BaTaIrO6 (P312)

This crystal was modelled from BaTaRhO6 (P312) by replacing Rh by Ir.

Method
The geometry is from PBEsol (VASP, 520 eV cutoff) under symmetry constraints. Values from the machine-learned potential MACE-MPA-0 follow a separate relaxation.

Computing times, on virtual CPUs of a shared Intel Xeon server
Method | k-points | One run
PBEsol (VASP) | 7×7×5 | 4.1 min on 1 CPU
r2SCAN (VASP) | 7×7×5 | 2.4 min on 6 CPUs
SCAN+rVV10 (VASP) | 7×7×5 | 10 min on 12 CPUs
SCAN0 (VASP) | 4×4×3 | 11 min on 16 CPUs
HSE06 (VASP) | 4×4×3 | 14 min on 16 CPUs
MACE-MPA-0 | n/a | under 1 s on 1 CPU
One run is the wall time to compute the 9-atom cell from scratch, at fixed geometry with those k-points, plus any analysis of its bands, orbitals and charges, which differs between methods.

PBEsol often misses the gap of magnetic compounds like this one. The spins were started parallel, and another order may lie lower.

Properties
Formation energy (eV/atom): PBEsol gives −2.125
Spin moment per atom (μB): PBEsol gives 0.22
Volume per atom (Å³): PBEsol gives 15.36, MACE-MPA-0 gives 16.15
Bulk modulus (GPa): PBEsol gives 96, MACE-MPA-0 gives 83
Shear modulus (GPa): PBEsol gives 34, MACE-MPA-0 gives 31

It has no band gap in PBEsol.

Stability
At 0 K, PBEsol finds no imaginary vibration at the zone centre, though r2SCAN in the program VASP finds it unstable, with imaginary vibration at the zone centre (down to 368i cm⁻¹).

Structure
The crystal is trigonal (P312). Its primitive cell in JSON:
{"lattice_angstrom": [[5.3001, 0.0, 0.0], [-2.6501, 4.59, 0.0], [0.0, 0.0, 5.6824]], "species": ["O", "O", "O", "O", "O", "O", "Ir", "Ba", "Ta"], "fractional": [[0.0027, 0.3811, 0.3079], [0.6189, 0.6216, 0.3079], [0.3784, 0.9973, 0.3079], [0.6189, 0.9973, 0.6921], [0.3784, 0.3811, 0.6921], [0.0027, 0.6216, 0.6921], [0.3333, 0.6667, 0.5], [0.0, 0.0, 0.0], [0.6667, 0.3333, 0.5]]}